Magnetic moments of ErNi6Sn6 (P6/mmm)

The starting structure is that of ScFe6Sn6 (P6/mmm), with Sc replaced by Er, and Fe replaced by Ni.

Method
VASP relaxed the atoms and the lattice in PBE, with PBE PAW potentials (Ni_pv, Sn_d, Er_3), a 520 eV cutoff, Gaussian smearing of 0.1 eV and 6×6×3 k-points along the computed cell's own vectors. The spins are collinear and spin–orbit coupling is left out, so no moment has an orbital part. An atom's moment is the part within a sphere round it, so the atoms' moments needn't add up to the cell's.

Computing times, on virtual CPUs of a shared server
Method | k-points | Work | Runs | Total CPU time
PBE (VASP) | 6×6×3 | 1 cell of 13 atoms, relaxed | 5 | 5.3 h
A total includes any relaxation, mostly from another method's geometry, and further runs for band edges, spin states, other properties or references, whose cells and meshes can differ.

The 4f electrons of Er are frozen in the core, as in Er³⁺, so no computed moment includes theirs. By Hund's rules the free ion has 9 μB, from spin and orbit together, and a crystal's field can lower that. The PBE formation energy is against the pure elements, each relaxed by the same method, and has no fitted corrections. In a test on known compounds, such values lay typically 0.05 eV per atom from measured enthalpies, and over 0.18 in one case of ten. It doesn't show whether the crystal is stable against other compounds.

Results
Property | Method and value
Net spin moment of the 13-atom cell, without the 4f electrons of Er | PBE gives 0.00 μB
Formation energy | PBE gives −0.285 eV/atom
Volume | PBE gives 16.94 Å³ per atom

In PBE the state given has no atom with a moment of 0.1 μB or more, and no gap or one of under 0.1 eV. Its spins started with sizes of 1.5 μB on Ni. The crystal was first relaxed from a start with parallel spins, and two other patterns of signs were then tried at that geometry. Both ended with much the same moments as the first. An order that wasn't tried may lie lower. The relaxation kept the symmetry of the atoms and their starting spins. Any distortions of under 0.02 Å were then averaged out.

Structure
The crystal is hexagonal, P6/mmm (No. 191), with a = 5.431 Å, c = 8.623 Å. These and the sites are of the conventional cell, and the computed one has 13 atoms.

Element | Site | Position | Spin moment in PBE, without the 4f electrons of Er (μB)
Ni | 6i | 0, 1/2, 0.2472 | 0.00
Sn | 2c | 1/3, 2/3, 0 | 0.00
Sn | 2d | 1/3, 2/3, 1/2 | 0.00
Sn | 2e | 0, 0, 0.3356 | 0.00
Er | 1a | 0, 0, 0 | 0.00